Computed properties of CdAlGaS2Te2 (C2)

CdAlGaS2Te2 was modelled from CdGa2S2Te2 (C2; itself made from CdGa2S4 by substitution) by replacing 50% of the Ga by Al in an ordered pattern.

Method
We optimised the atoms and lattice with plane-wave PBEsol in VASP, keeping the symmetry. We then ran the hybrid HSE06@PBE (GPAW) on the result. For comparison we relaxed it with the machine-learned potential MACE-MPA-0+D3(BJ).

Computing times, on virtual CPUs of a shared Intel Xeon server
Method | k-points | One run
PBEsol (VASP) | 5×5×6 | not given
TPSS (VASP) | 5×5×6 | not given
HSE06@PBE (GPAW) | 3×3×4 | 1.8 min on 2 CPUs
MACE-MPA-0+D3(BJ) | n/a | under 1 s on 1 CPU
One run is the wall time to compute the 7-atom cell from scratch, at fixed geometry with those k-points, plus any analysis of its bands, orbitals and charges, which differs between methods.

Spin-orbit coupling is left out of the properties listed below, though the crystal holds Te. The formation energy's elemental references include the S8 molecule.

Structure
The crystal is monoclinic (C2). Its primitive cell in POSCAR format:
CdAlGaS2Te2
1.0
4.0707 -5.3582 -0.0871
4.0707 5.3582 -0.0871
-4.158 0 4.3848
S Al Ga Cd Te
2 1 1 1 2
Direct
0.6065 0.8815 0.0296
0.1185 0.3935 0.9704
0.7652 0.2348 0.5
0.4907 0.5093 0
0.9875 0.0125 0
0.9041 0.6224 0.4777
0.3776 0.0959 0.5223

Stability
At 0 K, PBEsol finds no imaginary vibration at the zone centre.

Properties
Property | PBEsol | HSE06@PBE | MACE-MPA-0+D3(BJ)
Band gap (eV) | 1.19 | 1.99 | n/a
Formation energy (eV/atom) | −0.570 | n/a | −0.608
Volume per atom (Å³) | 26.77 | n/a | 27.17
Bulk modulus (GPa) | 36 | n/a | 39
Harmonic-mean hole mass (m_e) | 0.30 | n/a | n/a
Shear modulus (GPa) | 19 | n/a | 17

In PBEsol the valence edge is mainly Te p.